Relaxed structures: GeSiS2Se2

The S and Se atoms of GeSiS2Se2 were arranged in different patterns on the sites that they share. All patterns used one cell of 12 atoms with 8 of these sites, and the atoms and the lattice relaxed.

GeSiS2Se2 (C2), C2 order with 67% unlike pairs, relaxed in LDA (GPAW):
{"group": "C2", "cell": {"a": 7.76, "b": 9.146, "c": 5.42, "beta": 134.0}, "sites": [["Ge", "2b", 0, 0.248, 0.5], ["S", "4c", 0.2336, 0.1204, 0.4735], ["Se", "4c", 0.2416, 0.8784, 0.9797], ["Si", "2a", 0, 0.0043, 0]]}

GeSiS2Se2 (P1), P1 order with 67% unlike pairs, relaxed in LDA (GPAW):
12
Lattice="-3.9383 4.6216 0.0092 -3.818 -4.5103 0.014 0.0226 -0.0047 7.8242" pbc="T T T"
S -1.867 -1.122 0.019
Si -0.037 -0.039 0.043
Se -5.821 -1.057 0.066
S -3.848 -3.444 1.879
Ge -5.866 2.326 1.938
Se -3.841 1.116 1.987
S -5.733 -1.069 3.943
Se -1.932 -1.115 3.967
Si -3.903 0.014 3.967
S -3.896 1.12 5.789
Ge -1.977 2.268 5.839
Se -3.77 -3.452 5.901
